Relaxed structures from a DFT study of interstitial As in Si2ON2 (Cmc21)

They can include metastable forms and reference structures, such as a clean host or a free molecule. Learned potentials proposed many of the starting structures, and made any amorphous part.

A periodic cell (AsN32O16Si32, charge -2, net moment 1 μB), relaxed in DD-RSH-CAM:
81
Lattice="8.8846 -5.5009 0 -8.8846 -5.5009 0 0 -5.5009 -9.712" pbc="T T T"
Si -2.809 -12.908 -9.695
Si 2.874 -12.907 -9.695
Si -7.262 -10.159 -9.706
Si 7.327 -10.159 -9.706
Si -1.553 -10.144 -9.694
Si 1.619 -10.145 -9.695
O 0.033 -15.434 -9.518
O -4.39 -12.676 -9.53
O 4.456 -12.676 -9.53
O 0.033 -9.903 -9.514
N -6.777 -11.621 -8.956
N 6.842 -11.621 -8.956
N -2.401 -14.386 -8.924
N 2.466 -14.385 -8.925
N -1.96 -11.632 -8.919
N 2.025 -11.632 -8.918
N -2.414 -8.877 -8.921
N 2.479 -8.878 -8.921
O 0.033 -6.686 -7.517
Si -1.55 -11.787 -7.262
Si 1.615 -11.788 -7.262
Si -6.001 -9.05 -7.262
Si 6.066 -9.051 -7.261
Si -2.822 -9.02 -7.26
Si 2.887 -9.02 -7.26
Si -1.515 -6.298 -7.317
Si 1.581 -6.298 -7.317
O 0.032 -12.006 -7.093
O -4.404 -9.264 -7.09
O 4.469 -9.263 -7.089
N -6.868 -10.323 -6.551
N 6.933 -10.323 -6.551
N -2.418 -13.049 -6.513
N 2.482 -13.049 -6.513
N -1.964 -10.298 -6.493
N 2.028 -10.298 -6.494
N -2.373 -7.549 -6.49
N 2.44 -7.549 -6.49
O 0.032 -5.702 -5.261
Si -1.333 -4.791 -4.902
Si 1.397 -4.791 -4.902
Si -1.557 -10.156 -4.83
Si 1.622 -10.157 -4.831
Si -5.987 -7.44 -4.847
Si -2.835 -7.379 -4.837
Si 2.901 -7.379 -4.837
Si 6.053 -7.44 -4.846
O -4.414 -7.124 -4.723
O 4.479 -7.126 -4.719
O 0.033 -9.916 -4.646
N -1.982 -11.639 -4.063
N 2.047 -11.639 -4.063
N -6.251 -8.955 -4.122
N 6.317 -8.956 -4.121
N -2.434 -8.888 -4.072
N 2.498 -8.888 -4.073
N -2.087 -6.118 -4.002
N 2.152 -6.118 -4.002
As 0.032 -3.167 -3.996
Si 2.908 -3.548 -2.451
Si -2.83 -9.019 -2.407
Si 2.895 -9.018 -2.408
Si -7.273 -6.276 -2.408
Si -1.558 -6.258 -2.413
Si 1.622 -6.258 -2.413
Si 7.338 -6.276 -2.408
Si -2.843 -3.549 -2.45
O -4.397 -9.251 -2.164
O 4.462 -9.25 -2.164
O 0.032 -6.496 -2.224
O 0.033 -11.852 -2.106
N -6.411 -7.557 -1.659
N 6.476 -7.557 -1.66
N -1.986 -10.291 -1.646
N 2.051 -10.29 -1.647
N -2.379 -7.552 -1.627
N 2.445 -7.552 -1.627
N -2.011 -4.802 -1.61
N 2.076 -4.802 -1.611
Si -2.847 -1.905 -0.01
Si 2.913 -1.905 -0.009

A periodic cell (AsN32O16Si32, charge -3), relaxed in DD-RSH-CAM:
81
Lattice="8.8846 -5.5009 0 -8.8846 -5.5009 0 0 -5.5009 -9.712" pbc="T T T"
Si -2.868 -12.889 -9.696
Si 2.837 -12.914 -9.688
Si -7.344 -10.152 -9.708
Si -1.573 -10.154 -9.71
Si 1.592 -10.153 -9.683
Si 7.26 -10.152 -9.684
Si -2.87 -7.412 -9.691
Si 2.833 -7.388 -9.694
O -0.043 -15.422 -9.511
O -4.46 -12.657 -9.53
O 4.426 -12.686 -9.482
O 0.01 -9.925 -9.51
N -2.47 -14.376 -8.902
N 2.337 -14.367 -8.94
N -6.894 -11.621 -8.906
N -2.026 -11.621 -8.909
N 1.994 -11.632 -8.912
N 6.858 -11.632 -8.914
N -2.367 -8.865 -8.943
N 2.434 -8.875 -8.901
O -4.457 -9.429 -7.58
Si -5.993 -9.035 -7.294
Si -2.92 -9.037 -7.301
Si -1.628 -11.767 -7.247
Si 1.558 -11.797 -7.247
Si 2.837 -9.044 -7.24
Si 6.011 -9.044 -7.241
Si -1.594 -6.295 -7.246
Si 1.593 -6.264 -7.244
O -0.044 -11.995 -7.095
O 4.424 -9.265 -7.083
O 0.008 -6.492 -7.093
N -2.474 -13.05 -6.476
N 2.404 -13.077 -6.542
N -6.819 -10.31 -6.471
N -2.095 -10.309 -6.474
N 1.959 -10.298 -6.496
N 6.887 -10.298 -6.496
N -2.442 -7.577 -6.544
N 2.437 -7.55 -6.473
O -4.468 -8.458 -5.345
Si -5.824 -7.516 -4.89
Si -3.107 -7.524 -4.896
Si 1.5 -10.201 -4.823
Si -1.611 -10.114 -4.829
O -0.053 -9.757 -4.777
Si 2.827 -7.415 -4.804
Si 6.022 -7.416 -4.806
Si -1.533 -4.7 -4.825
Si 1.577 -4.612 -4.828
O 0.019 -4.253 -4.786
O 4.425 -7.179 -4.615
N 1.596 -11.71 -4.111
N -1.981 -11.637 -4.056
N 6.455 -8.9 -4.051
N -1.627 -6.206 -4.111
N 1.946 -6.135 -4.054
N -6.545 -8.874 -3.991
N -2.381 -8.876 -3.996
N 2.396 -8.901 -4.05
As -4.458 -6.012 -4.014
Si -7.404 -6.289 -2.45
Si -1.514 -6.288 -2.453
Si -2.877 -8.977 -2.402
Si 2.848 -9.047 -2.402
Si 1.587 -6.264 -2.377
Si 7.263 -6.263 -2.38
Si -2.881 -3.546 -2.403
Si 2.841 -3.477 -2.4
O -4.46 -9.212 -2.168
O 4.426 -9.149 -2.1
O -0.076 -12.002 -2.032
O 0.041 -6.504 -2.03
N -2.069 -10.289 -1.612
N 1.961 -10.303 -1.646
N -6.539 -7.538 -1.6
N -2.381 -7.537 -1.603
N 2.449 -7.54 -1.639
N 6.401 -7.539 -1.642
N -1.993 -4.801 -1.647
N 2.035 -4.79 -1.611

A periodic cell (AsN32O16Si32, charge +1), relaxed in HSE06:
81
Lattice="8.8846 -5.5009 0 -8.8846 -5.5009 0 0 -5.5009 -9.712" pbc="T T T"
Si 2.859 -12.927 -9.702
Si 2.871 -7.41 -9.711
O -0.013 -15.395 -9.562
O -4.443 -12.586 -9.454
O 4.427 -12.601 -9.448
O -0.006 -9.836 -9.434
N -2.526 -14.449 -8.993
N 2.461 -14.432 -8.952
N -1.96 -11.67 -8.971
N 1.943 -11.667 -8.952
N -2.519 -8.925 -8.953
N 2.507 -8.924 -8.953
N -6.931 -11.67 -8.942
N 6.911 -11.67 -8.948
Si -1.604 -11.707 -7.324
Si 1.617 -11.742 -7.29
Si -6.077 -9.076 -7.286
Si 6.031 -9.102 -7.333
Si -2.94 -9.038 -7.29
Si 2.901 -9.041 -7.288
Si -1.56 -6.356 -7.296
Si 1.563 -6.342 -7.282
O -0.003 -6.702 -7.055
O -0.004 -11.906 -6.972
O -4.509 -9.355 -7.023
O 4.483 -9.34 -7.01
As -0.25 -14.063 -6.661
N -2.263 -13.137 -6.54
N 2.356 -13.088 -6.52
N -7.026 -10.308 -6.501
N -2.053 -10.293 -6.511
N 2.03 -10.291 -6.508
N 7.034 -10.291 -6.509
N -2.535 -7.538 -6.53
N 2.517 -7.547 -6.524
Si -1.578 -10.143 -4.854
Si -2.942 -7.432 -4.854
Si 2.952 -7.438 -4.86
Si 1.579 -10.143 -4.848
Si -6.101 -7.43 -4.845
Si 6.127 -7.448 -4.843
O 4.548 -7.152 -4.762
Si -1.542 -4.723 -4.774
Si 1.585 -4.739 -4.784
O -0.001 -9.789 -4.692
O -4.521 -7.134 -4.68
O 0.022 -4.742 -4.353
N -1.893 -11.675 -4.11
N 1.901 -11.667 -4.098
N -6.462 -8.925 -4.08
N -2.529 -8.931 -4.101
N 2.531 -8.928 -4.094
N 6.463 -8.936 -4.073
N -2.071 -6.194 -4.072
N 2.113 -6.196 -4.054
Si -2.903 -9.084 -2.431
Si 2.892 -9.082 -2.42
Si -1.572 -6.351 -2.432
Si 1.584 -6.352 -2.423
Si -7.321 -6.323 -2.419
Si 7.319 -6.327 -2.425
Si -2.85 -3.585 -2.412
Si 2.839 -3.578 -2.416
O -4.473 -9.395 -2.197
O 4.465 -9.4 -2.191
O 0.004 -6.701 -2.244
O -0.003 -12.136 -2.146
N -1.988 -10.333 -1.689
N 1.978 -10.328 -1.674
N -6.403 -7.568 -1.663
N -2.499 -7.583 -1.671
N 2.497 -7.586 -1.651
N 6.394 -7.57 -1.669
N -1.925 -4.831 -1.67
N 1.925 -4.829 -1.664
Si -2.884 -7.424 -0.018
Si -7.318 -4.678 -0.018
Si 1.564 -4.656 0
Si 7.299 -4.681 -0.034
Si -1.572 -4.649 -0.008
Si -2.89 -1.914 -0.004

A periodic cell (AsN32O16Si32, charge +1), relaxed in DD-RSH-CAM:
81
Lattice="8.8846 -5.5009 0 -8.8846 -5.5009 0 0 -5.5009 -9.712" pbc="T T T"
Si -2.855 -12.937 -9.699
Si -1.569 -10.17 -9.708
Si -2.86 -7.417 -9.705
Si 2.884 -7.419 -9.711
O 0.013 -15.45 -9.579
O -4.428 -12.665 -9.487
O 4.449 -12.649 -9.492
O 0.007 -9.911 -9.472
N 2.513 -14.444 -8.985
N 1.998 -11.663 -8.959
N -2.437 -14.426 -8.935
N -6.882 -11.659 -8.934
N -1.975 -11.663 -8.936
N 6.903 -11.662 -8.929
N -2.468 -8.918 -8.94
N 2.48 -8.913 -8.941
Si -1.619 -11.75 -7.283
Si 1.607 -11.703 -7.326
Si -6.011 -9.099 -7.336
Si 6.061 -9.066 -7.279
Si -2.876 -9.039 -7.284
Si 2.916 -9.028 -7.286
Si -1.576 -6.324 -7.276
Si 1.561 -6.335 -7.292
O 4.487 -9.293 -7.061
O -0.002 -6.609 -7.084
O 0.008 -11.922 -7.017
O -4.464 -9.293 -7.049
As 0.314 -14.042 -6.659
N -2.361 -13.085 -6.508
N 2.255 -13.141 -6.535
N -6.998 -10.284 -6.497
N -2.028 -10.3 -6.499
N 2.055 -10.299 -6.504
N 6.964 -10.315 -6.488
N -2.48 -7.56 -6.509
N 2.491 -7.543 -6.514
Si -2.934 -7.447 -4.854
Si -1.581 -10.161 -4.841
Si 1.581 -10.159 -4.847
Si -6.112 -7.458 -4.836
Si 2.922 -7.438 -4.849
Si 6.084 -7.44 -4.84
O -4.532 -7.22 -4.78
Si -1.6 -4.744 -4.79
Si 1.547 -4.726 -4.772
O 0.002 -9.876 -4.697
O 4.503 -7.2 -4.696
O -0.026 -4.767 -4.441
N -1.949 -11.665 -4.083
N 1.94 -11.674 -4.097
N -6.483 -8.931 -4.059
N -2.495 -8.925 -4.082
N 2.49 -8.925 -4.089
N 6.479 -8.923 -4.067
N 2.079 -6.187 -4.06
N -2.123 -6.191 -4.042
Si -2.882 -9.074 -2.415
Si 2.891 -9.075 -2.427
Si -7.315 -6.32 -2.422
Si -1.589 -6.341 -2.416
Si 1.574 -6.338 -2.426
Si 7.313 -6.317 -2.416
Si -2.842 -3.568 -2.412
Si 2.85 -3.574 -2.408
O -0.005 -6.624 -2.26
O 0.001 -12.071 -2.197
O -4.46 -9.328 -2.224
O 4.466 -9.326 -2.228
N -2.004 -10.334 -1.658
N 2.01 -10.339 -1.675
N -6.425 -7.575 -1.654
N 2.466 -7.586 -1.661
N -1.962 -4.833 -1.651
N 1.961 -4.833 -1.657
N -2.462 -7.593 -1.638
N 6.435 -7.577 -1.647
Si 2.886 -7.431 -0.019
Si -7.296 -4.685 -0.027
Si 1.579 -4.657 -0.005
Si 7.316 -4.682 -0.009

A periodic cell (AsN32O16Si32, charge +2, atomic moments summing to 0.6 μB), relaxed in r2SCAN:
81
Lattice="8.8846 -5.5009 0 -8.8846 -5.5009 0 0 -5.5009 -9.712" pbc="T T T"
O -0.001 -15.485 -9.487
O 0.004 -9.811 -9.478
O -4.428 -12.651 -9.429
O 4.403 -12.632 -9.448
As -0.224 -13.429 -9.129
N 2.36 -14.406 -8.958
N -2.229 -14.343 -8.968
N -6.897 -11.711 -8.953
N -1.853 -11.713 -8.96
N 1.87 -11.7 -8.96
N -2.523 -8.955 -8.966
N 2.509 -8.952 -8.971
N 6.868 -11.707 -8.95
Si -6.08 -9.074 -7.279
Si 2.931 -9.061 -7.307
Si 6.104 -9.055 -7.269
Si -2.93 -9.048 -7.292
Si 1.577 -6.352 -7.28
Si -1.575 -6.346 -7.279
Si 1.61 -11.769 -7.241
Si -1.595 -11.747 -7.209
O 4.53 -9.377 -7.216
O -4.504 -9.389 -7.118
O -0.002 -6.704 -7.108
O 0.003 -11.957 -6.958
N 2.459 -13.067 -6.527
N -2.461 -13.049 -6.524
N -6.991 -10.323 -6.54
N -2.024 -10.273 -6.512
N 2.052 -10.297 -6.514
N 7.006 -10.306 -6.544
N 2.54 -7.567 -6.54
N -2.54 -7.549 -6.537
Si 1.587 -10.152 -4.86
Si -1.571 -10.138 -4.854
Si -6.027 -7.418 -4.853
Si -2.893 -7.403 -4.861
Si 2.884 -7.414 -4.861
Si -1.555 -4.657 -4.853
Si 1.566 -4.67 -4.855
Si 6.019 -7.406 -4.846
O 0.008 -9.809 -4.676
O -4.46 -7.077 -4.612
O 4.453 -7.076 -4.615
O 0.005 -4.33 -4.572
N -1.923 -11.668 -4.118
N 1.917 -11.68 -4.115
N -6.375 -8.937 -4.113
N -2.503 -8.91 -4.104
N 2.511 -8.922 -4.102
N 6.379 -8.926 -4.114
N -1.951 -6.168 -4.123
N 1.941 -6.184 -4.117
Si -2.887 -9.073 -2.452
Si 7.312 -6.35 -2.454
Si -1.575 -6.31 -2.463
Si 1.569 -6.324 -2.453
Si 2.87 -9.076 -2.441
Si -7.319 -6.345 -2.449
Si -2.887 -3.581 -2.446
Si 2.872 -3.586 -2.443
O -0.006 -12.147 -2.154
O -4.443 -9.4 -2.158
O 4.434 -9.403 -2.163
O -0.009 -6.642 -2.193
N -1.965 -10.33 -1.702
N 1.954 -10.335 -1.693
N -6.38 -7.574 -1.686
N -2.501 -7.556 -1.693
N 2.47 -7.574 -1.677
N 6.37 -7.572 -1.685
N -1.958 -4.82 -1.678
N 1.947 -4.825 -1.683
Si -2.891 -7.382 -0.052
Si 7.265 -4.797 -0.06
Si 2.844 -7.419 -0.02
Si -7.239 -4.756 -0.034
Si 1.567 -4.657 -0.023
Si -1.553 -4.63 -0.029
Si -2.915 -1.957 -0.021
Si 2.873 -1.957 -0.02

A periodic cell (AsN32O16Si32, atomic moments summing to 0.5 μB), relaxed in r2SCAN:
81
Lattice="8.8846 -5.5009 0 -8.8846 -5.5009 0 0 -5.5009 -9.712" pbc="T T T"
O -4.442 -12.597 -9.487
O 4.451 -12.599 -9.485
O 0.005 -9.893 -9.47
O 0.005 -15.548 -9.239
N -6.907 -11.682 -8.975
N -1.991 -11.676 -8.964
N 2 -11.676 -8.963
N 6.916 -11.682 -8.976
N -6.262 -8.969 -8.951
N 6.271 -8.969 -8.95
N -2.488 -8.935 -8.965
N 2.498 -8.936 -8.966
Si -1.573 -11.842 -7.302
Si 1.582 -11.843 -7.301
Si -5.955 -9.087 -7.275
Si -2.835 -9.083 -7.287
Si 2.844 -9.083 -7.287
Si 5.964 -9.087 -7.274
Si -1.57 -6.32 -7.314
Si 1.579 -6.321 -7.313
O 0.004 -12.194 -7.094
O 0.004 -6.632 -7.063
O -4.394 -9.412 -6.973
O 4.403 -9.412 -6.973
N -6.915 -10.319 -6.551
N -2.507 -13.073 -6.542
N 2.516 -13.073 -6.541
N -1.9 -10.325 -6.543
N 1.909 -10.325 -6.544
N 6.924 -10.319 -6.55
N -2.47 -7.57 -6.544
N 2.48 -7.57 -6.543
Si -1.562 -10.178 -4.864
Si 1.571 -10.179 -4.865
Si -6.005 -7.421 -4.869
Si -2.861 -7.426 -4.88
Si 2.871 -7.426 -4.88
Si 6.014 -7.421 -4.869
Si -1.569 -4.663 -4.888
Si 1.578 -4.663 -4.889
O 0.005 -4.342 -4.651
O 0.005 -9.849 -4.587
O -4.431 -7.096 -4.629
O 4.441 -7.096 -4.628
N -1.942 -11.686 -4.114
N 1.951 -11.686 -4.113
N -6.389 -8.93 -4.119
N -2.495 -8.936 -4.122
N 2.504 -8.936 -4.123
N 6.398 -8.93 -4.118
N -1.932 -6.177 -4.134
N 1.941 -6.177 -4.133
Si -2.895 -9.081 -2.457
Si 2.904 -9.081 -2.458
Si -1.617 -6.315 -2.464
Si 1.627 -6.316 -2.463
Si -7.301 -6.331 -2.439
Si 7.309 -6.331 -2.439
Si -2.852 -3.578 -2.447
Si 2.861 -3.577 -2.448
O 0.004 -12.126 -2.191
O -4.459 -9.438 -2.213
O 4.468 -9.438 -2.212
O 0.004 -6.658 -2.208
N -1.98 -10.333 -1.684
N 1.989 -10.333 -1.685
N -6.39 -7.58 -1.683
N 6.4 -7.58 -1.683
N -2.607 -7.527 -1.745
N 2.616 -7.527 -1.745
N -1.919 -4.812 -1.69
N 1.928 -4.812 -1.691
As 0.005 -8.189 -0.531
Si -2.875 -7.441 -0.028
Si 2.884 -7.441 -0.027
Si -1.576 -4.68 -0.008
Si 1.586 -4.68 -0.008
Si -7.256 -4.65 -0.005
Si 7.265 -4.649 -0.005
Si -2.87 -1.927 -0.012
Si 2.879 -1.926 -0.011

A periodic cell (AsN32O16Si32, charge -2, atomic moments summing to 0.7 μB), relaxed in r2SCAN:
81
Lattice="8.8846 -5.5009 0 -8.8846 -5.5009 0 0 -5.5009 -9.712" pbc="T T T"
Si -2.814 -12.937 -9.707
Si 2.881 -12.937 -9.707
Si -1.554 -10.14 -9.687
Si 1.62 -10.14 -9.687
Si -2.855 -7.367 -9.694
Si 2.921 -7.367 -9.693
O -4.383 -12.566 -9.54
O 4.449 -12.564 -9.546
O 0.033 -9.832 -9.461
N -2.589 -14.473 -8.996
N -6.231 -8.971 -8.997
As 0.032 -14.171 -8.878
N -6.728 -11.611 -8.864
N -1.939 -11.643 -8.933
N 2.004 -11.644 -8.933
N 6.792 -11.611 -8.864
N -2.475 -8.891 -8.942
N 2.541 -8.891 -8.943
Si -1.544 -11.784 -7.265
Si 1.609 -11.785 -7.265
Si -5.98 -9.06 -7.315
Si 6.045 -9.06 -7.314
Si -2.838 -9.026 -7.268
Si 2.903 -9.025 -7.268
Si -1.56 -6.264 -7.276
Si 1.625 -6.263 -7.276
O 0.032 -6.557 -7.071
O -4.404 -9.319 -6.987
O 4.469 -9.318 -6.986
O 0.033 -11.918 -6.903
N -2.445 -13.052 -6.531
N 2.51 -13.052 -6.531
N -6.845 -10.294 -6.476
N -1.955 -10.281 -6.518
N 2.02 -10.281 -6.519
N 6.91 -10.294 -6.475
N -2.412 -7.545 -6.496
N 2.476 -7.544 -6.496
Si -1.557 -10.148 -4.854
Si 1.623 -10.149 -4.854
Si -5.965 -7.394 -4.87
Si 6.031 -7.395 -4.87
Si -2.806 -7.396 -4.842
Si 2.872 -7.395 -4.842
Si -1.55 -4.629 -4.837
Si 1.616 -4.629 -4.838
O 0.033 -9.867 -4.627
O -4.386 -7.102 -4.639
O 4.452 -7.103 -4.639
O 0.033 -4.326 -4.613
N -2.016 -11.624 -4.115
N 2.082 -11.624 -4.114
N -6.367 -8.88 -4.075
N -2.436 -8.889 -4.08
N 2.501 -8.889 -4.081
N 6.433 -8.881 -4.074
N -1.921 -6.135 -4.075
N 1.987 -6.135 -4.075
O 0.033 -12.283 -2.665
Si -7.311 -6.31 -2.466
Si 7.377 -6.31 -2.466
Si -2.817 -9.063 -2.408
Si 2.882 -9.062 -2.408
Si -1.547 -6.291 -2.408
Si 1.612 -6.291 -2.408
Si -2.827 -3.524 -2.403
Si 2.893 -3.524 -2.403
O -4.412 -9.328 -2.191
O 4.477 -9.329 -2.192
O 0.032 -6.566 -2.196
N -1.913 -10.318 -1.706
N 1.978 -10.318 -1.706
N -2.444 -7.543 -1.672
N 2.509 -7.543 -1.672
N -6.408 -7.536 -1.641
N 6.474 -7.537 -1.642
N -1.93 -4.786 -1.648
N 1.995 -4.786 -1.649
O 0.032 -0.258 -0.402
Si -7.503 -4.786 -0.044
Si 7.566 -4.785 -0.044

A periodic cell (AsN32O16Si32, charge -2, atomic moments summing to 0.7 μB), relaxed in r2SCAN:
81
Lattice="8.8846 -5.5009 0 -8.8846 -5.5009 0 0 -5.5009 -9.712" pbc="T T T"
Si -2.827 -12.88 -9.694
Si 2.885 -12.899 -9.71
Si 1.636 -10.146 -9.698
Si 7.314 -10.146 -9.698
Si -2.82 -7.398 -9.711
Si 2.892 -7.379 -9.693
O 0.01 -15.354 -9.496
O -4.409 -12.577 -9.469
O 4.475 -12.617 -9.484
O 0.056 -9.852 -9.495
N 2.427 -14.374 -8.971
N -2.361 -8.873 -8.971
N -2.455 -14.387 -8.931
N -6.894 -11.631 -8.931
N -1.925 -11.631 -8.931
N 2.006 -11.639 -8.936
N 6.943 -11.639 -8.937
N 2.521 -8.886 -8.931
O -4.41 -9.532 -7.522
Si -1.55 -11.775 -7.259
Si 1.625 -11.813 -7.264
Si -5.951 -9.06 -7.322
Si -2.868 -9.06 -7.322
Si 2.895 -9.041 -7.264
Si 6.054 -9.041 -7.264
Si -1.561 -6.312 -7.264
Si 1.615 -6.274 -7.259
O 4.474 -9.317 -7.053
O 0.03 -12.079 -7.047
O 0.035 -6.578 -7.048
N 2.529 -13.069 -6.563
N -2.465 -7.568 -6.563
N -2.448 -13.038 -6.505
N -6.853 -10.287 -6.498
N -1.966 -10.287 -6.498
N 1.998 -10.294 -6.528
N 6.95 -10.294 -6.528
N 2.512 -7.537 -6.504
O -4.411 -8.51 -5.258
Si 1.628 -10.187 -4.85
Si -5.76 -7.536 -4.9
Si -3.061 -7.537 -4.9
Si -1.563 -4.686 -4.851
Si -1.521 -10.117 -4.837
Si 2.888 -7.389 -4.831
Si 6.062 -7.39 -4.832
Si 1.587 -4.616 -4.838
O 0.06 -9.816 -4.684
O 0.006 -4.313 -4.689
O 4.475 -7.081 -4.605
N 1.854 -11.722 -4.141
N -1.902 -11.642 -4.087
N 2.504 -8.892 -4.077
N 6.446 -8.893 -4.076
N -1.788 -6.221 -4.141
N 1.967 -6.14 -4.086
N -6.535 -8.861 -4.008
N -2.285 -8.861 -4.008
As -4.41 -5.923 -4.016
Si -7.281 -6.31 -2.458
Si -1.538 -6.31 -2.458
Si -2.818 -9.014 -2.42
Si 2.899 -9.033 -2.409
Si 1.604 -6.275 -2.411
Si 7.346 -6.275 -2.412
Si -2.833 -3.533 -2.409
Si 2.882 -3.513 -2.42
O -4.41 -9.308 -2.216
O 0.027 -12.069 -2.131
O 0.038 -6.569 -2.131
O 4.475 -9.167 -2.047
N 1.998 -10.302 -1.676
N 2.488 -7.53 -1.662
N 6.462 -7.531 -1.663
N -1.932 -4.801 -1.675
N -1.966 -10.295 -1.64
N -6.417 -7.544 -1.619
N -2.403 -7.544 -1.62
N 2.031 -4.794 -1.64
Si -7.296 -4.644 -0.014
Si -1.523 -4.644 -0.014
